Computed properties of W2Re2S5Te3 (P3m1)

The starting structure is that of WS2 (P6_3/mmc), with 3/8 of the S replaced by Te and 1/2 of the W replaced by Re in one ordered arrangement.

The geometry is from r2SCAN+D3(BJ) (VASP, 450 eV cutoff) under symmetry constraints. Values from SCAN+rVV10 (VASP) follow a separate relaxation.

Computing times, on virtual CPUs of a shared Intel Xeon server
Method | k-points | One run
r2SCAN+D3(BJ) (VASP) | 12×12×1 | not given
r2SCAN+D3(BJ) (GPAW) | 12×12×1 | 8.9 min on 8 CPUs
revTPSS (VASP) | 12×12×1 | not given
SCAN+rVV10 (VASP) | 12×12×1 | not given
One run is the wall time to compute the 12-atom cell from scratch, at fixed geometry with those k-points, plus any analysis of its bands, orbitals and charges, which differs between methods.

A machine-learned potential finds that this structure, once disturbed, distorts and gains at least 8 meV per atom. The formation energy's elemental references include the S8 molecule. SCAN+rVV10 is the meta-GGA SCAN with nonlocal correlation for dispersion forces. The density of states is a broadened average over interpolated bands, and can be 20% or more from the value at the Fermi level itself.

The crystal is trigonal (P3m1). Its primitive cell in fractional coordinates:
a, b, c = 3.235, 3.235, 26.435 Å; α, β, γ = 90°, 90°, 120°
S 0.6667 0.3333 0.0575
S 0.6667 0.3333 0.1739
S 0.3333 0.6667 0.8247
S 0.6667 0.3333 0.5676
S 0.3333 0.6667 0.9413
Te 0.3333 0.6667 0.298
Te 0.3333 0.6667 0.4454
Te 0.6667 0.3333 0.6995
W 0.3333 0.6667 0.1157
W 0.6667 0.3333 0.8831
Re 0.6667 0.3333 0.3717
Re 0.3333 0.6667 0.6216

Method | Formation energy (eV/atom) | Volume per atom (Å³) | Density of states within 0.4 eV of E_F (states/eV per atom)
r2SCAN+D3(BJ) | −0.424 | 19.97 | 0.35
SCAN+rVV10 | −0.367 | 19.87 | 0.33

It has no band gap in r2SCAN+D3(BJ), and the states at the Fermi level are mainly Re d.